Relaxed structures: WMoO6

Biaxial strain was applied to WMoO6 in the (010) plane. Positive strain is tensile. Indices refer to the conventional cell of the ordered crystal (Pmm2). The atoms and the rest of the lattice relaxed, so that the only stress is the imposed one.

WMoO6 (Pmm2), unstable to distortion according to a learned potential, relaxed in PBE (VASP):
{"group": "Pmm2", "cell": {"a": 3.791, "b": 7.534, "c": 4.04}, "sites": [["Mo", "1b", 0, 0.5, 0.9212], ["O", "1a", 0, 0, 0.5095], ["O", "1b", 0, 0.5, 0.4962], ["O", "1c", 0.5, 0, 0.0131], ["O", "1d", 0.5, 0.5, 0.9858], ["O", "2g", 0, 0.2508, 0.0006], ["W", "1a", 0, 0, 0.0729]]}

WMoO6 (Pmm2), +0.5% biaxial strain in the (010) plane, relaxed in PBE (VASP):
{"group": "Pmm2", "cell": {"a": 3.81, "b": 7.521, "c": 4.06}, "sites": [["Mo", "1b", 0, 0.5, 0.9186], ["O", "1a", 0, 0, 0.5097], ["O", "1b", 0, 0.5, 0.496], ["O", "1c", 0.5, 0, 0.0181], ["O", "1d", 0.5, 0.5, 0.9808], ["O", "2g", 0, 0.2508, 0.0006], ["W", "1a", 0, 0, 0.0756]]}

WMoO6 (Pmm2), +1% biaxial strain in the (010) plane, relaxed in PBE (VASP):
{"group": "Pmm2", "cell": {"a": 3.829, "b": 7.508, "c": 4.081}, "sites": [["Mo", "1b", 0, 0.5, 0.9161], ["O", "1a", 0, 0, 0.5098], ["O", "1b", 0, 0.5, 0.4959], ["O", "1c", 0.5, 0, 0.0227], ["O", "1d", 0.5, 0.5, 0.9762], ["O", "2g", 0, 0.2508, 0.0005], ["W", "1a", 0, 0, 0.0783]]}

WMoO6 (Pmm2), +1.5% biaxial strain in the (010) plane, relaxed in PBE (VASP):
{"group": "Pmm2", "cell": {"a": 3.848, "b": 7.494, "c": 4.101}, "sites": [["Mo", "1b", 0, 0.5, 0.9138], ["O", "1a", 0, 0, 0.5097], ["O", "1b", 0, 0.5, 0.496], ["O", "1c", 0.5, 0, 0.0268], ["O", "1d", 0.5, 0.5, 0.972], ["O", "2g", 0, 0.2508, 0.0004], ["W", "1a", 0, 0, 0.0807]]}

WMoO6 (Pmm2), +1.5% biaxial strain in the (010) plane, other dimensions held, relaxed in PBE (VASP):
{"group": "Pmm2", "cell": {"a": 3.848, "b": 7.534, "c": 4.101}, "sites": [["Mo", "1b", 0, 0.5, 0.9175], ["O", "1a", 0, 0, 0.5062], ["O", "1b", 0, 0.5, 0.4996], ["O", "1c", 0.5, 0, 0.0224], ["O", "1d", 0.5, 0.5, 0.9766], ["O", "2g", 0, 0.2507, 0.0003], ["W", "1a", 0, 0, 0.0771]]}
